Computed properties of Na3AuO2 (R-3c)

The starting structure is that of Na3AuS2 (R-3c), with S replaced by O.

Method
PBE: plane-wave DFT (VASP), gave the structure
MACE-MPA-0+D3(BJ): machine-learned potential, relaxed for itself

Computing times, on virtual CPUs of a shared server
Method | k-points | One run
PBE (VASP) | 4×4×4 | 1.8 min on 1 CPU
MACE-MPA-0+D3(BJ) | n/a | under 1 s on 1 CPU
One run is the wall time to compute the 12-atom cell from scratch, at fixed geometry with those k-points, plus any analysis of its bands, orbitals and charges, which differs between methods.

A machine-learned potential finds that this structure, once disturbed, distorts and gains at least 23 meV per atom. In PBE, the conduction edge lies off the points of symmetry and was only roughly located, which at times puts the electron mass 10% or more off.

Structure
The crystal is trigonal (R-3c). Its primitive cell in POSCAR format:
Na3AuO2
1.0
3.4797 2.009 4.7856
-3.4797 2.009 4.7856
0 -4.018 4.7856
O Na Au
4 6 2
Direct
0.1405 0.1405 0.1405
0.3595 0.3595 0.3595
0.6405 0.6405 0.6405
0.8595 0.8595 0.8595
0.4958 0.0042 0.75
0.75 0.4958 0.0042
0.0042 0.75 0.4958
0.5042 0.9958 0.25
0.25 0.5042 0.9958
0.9958 0.25 0.5042
0 0 0
0.5 0.5 0.5

Stability
At 0 K, MACE-MPA-0+D3(BJ) finds no imaginary vibration at the zone centre.

Properties
Band gap (eV): PBE gives 2.18
Formation energy (eV/atom): PBE gives −1.049, MACE-MPA-0+D3(BJ) gives −1.161
Volume per atom (Å³): PBE gives 16.73, MACE-MPA-0+D3(BJ) gives 15.57
Bulk modulus (GPa): MACE-MPA-0+D3(BJ) gives 48
Harmonic-mean electron mass (m_e): PBE gives 0.961

In PBE the gap is indirect; the valence edge is mainly O p and Au d; the conduction edge is mainly Au d and Na s.